Computed properties of CoPdNi2N (P4/mmm)

The starting structure is a calculated one from the Alexandria database (agm001617182).

Structure relaxed by r2SCAN in our DFT code. Relaxed separately: the hybrid HSE06 (our DFT code) and PBEsol (our DFT code).

Computing times, on virtual CPUs of a shared Intel Xeon server
Method | k-points | One run
r2SCAN (our DFT code) | 9×9×10 | 2 min on 1 CPU
r2SCAN (VASP) | 9×9×10 | not given
PBEsol (our DFT code) | 9×9×10 | 64 s on 1 CPU
r2SCAN+SOC (VASP) | 9×9×10 | not given
r2SCAN (our DFT code, second run) | 9×9×10 | 1.8 min on 2 CPUs
OFR2 (VASP) | 9×9×10 | not given
HSE12s (our DFT code) | 7×7×8 | 88 s on 6 CPUs
HSE06 (our DFT code) | 7×7×8 | 2 min on 4 CPUs
RPA@PBEsol (VASP) | n/a | not given
PBEsol+DMFT (w2dynamics) | 16×16×16 | not given
One run is the wall time to compute the 5-atom cell from scratch, at fixed geometry with those k-points, plus any analysis of its bands, orbitals and charges, which differs between methods. The RPA's time for a cell covers about twenty starts of its program, on the primitive cell and several k-meshes, which count as one run. DMFT's k-points and times are for primitive cells, which can have fewer atoms, and one run covers its bands and all the iterations of its loop.

r2SCAN tends to overstate a metal's moments. HSE06 tends to make a metal's bands too wide and its moments too large, so a GGA is often nearer to measurement. The density of states is a broadened average over interpolated bands, and can be 20% or more from the value at the Fermi level itself. Bulk CoPdNi2N was computed with parallel spins. At its relaxed geometry under PBEsol, one antiparallel start ends about 35 meV per magnetic atom higher, and no other order was tried. That test may not hold for r2SCAN, which finds much larger moments.

data_CoPdNi2N
_symmetry_space_group_name_H-M 'P4/mmm'
_symmetry_Int_Tables_number 123
_cell_length_a 3.797
_cell_length_b 3.797
_cell_length_c 3.741
_cell_angle_alpha 90
_cell_angle_beta 90
_cell_angle_gamma 90
loop_
_atom_site_label
_atom_site_fract_x
_atom_site_fract_y
_atom_site_fract_z
N1 0 0 0.5
Co1 0 0 0
Ni1 0 0.5 0.5
Pd1 0.5 0.5 0

Property | r2SCAN | HSE06 | PBEsol
Formation energy (eV/atom) | −0.026 | −0.175 | −0.044
Spin moment per atom (μB) | 0.67 | 0.79 | 0.57
Volume per atom (Å³) | 10.79 | 11.29 | 10.51
Bulk modulus (GPa) | n/a | n/a | 239
Density of states at E_F (states/eV per atom) | 0.82 | 0.11 | 1.18
Shear modulus (GPa) | n/a | n/a | 90

It has no band gap in r2SCAN, and the states at the Fermi level are mainly Ni d and Co d. It has none in HSE06 either. The hybrid HSE06 in the program VASP has no result, as it failed a test of convergence. Dynamical mean-field theory (PBEsol+DMFT in w2dynamics; U = 8.1 eV and J = 0.88 eV on Co d; U = 8.9 eV and J = 0.93 eV on Ni d; U = 5.2 eV and J = 0.7 eV on Pd d; a static U of 6 eV on N p) describes the paramagnet at 600 K. Such results depend on U and J, and some true Mott insulators stay metals. The paramagnet is a metal whose quasiparticles are damped, so its mass enhancement is rough. It has a mass enhancement of 3.5 and unscreened d moments of up to 1.3 μB.

At 0 K, r2SCAN finds no imaginary vibration at the zone centre. The RPA's numerical error is about 5 meV per atom in a crystal with a clear gap and 15 in one without (40 in a magnetic metal), or at times three times that, so it doesn't resolve smaller differences. Its formation energies count from magnetic elements whose own energies can be 0.1 to 0.2 eV per atom off. In RPA@PBEsol (VASP), at the r2SCAN geometry and so with some strain energy, this crystal's formation energy from the elements is 0.006 eV/atom.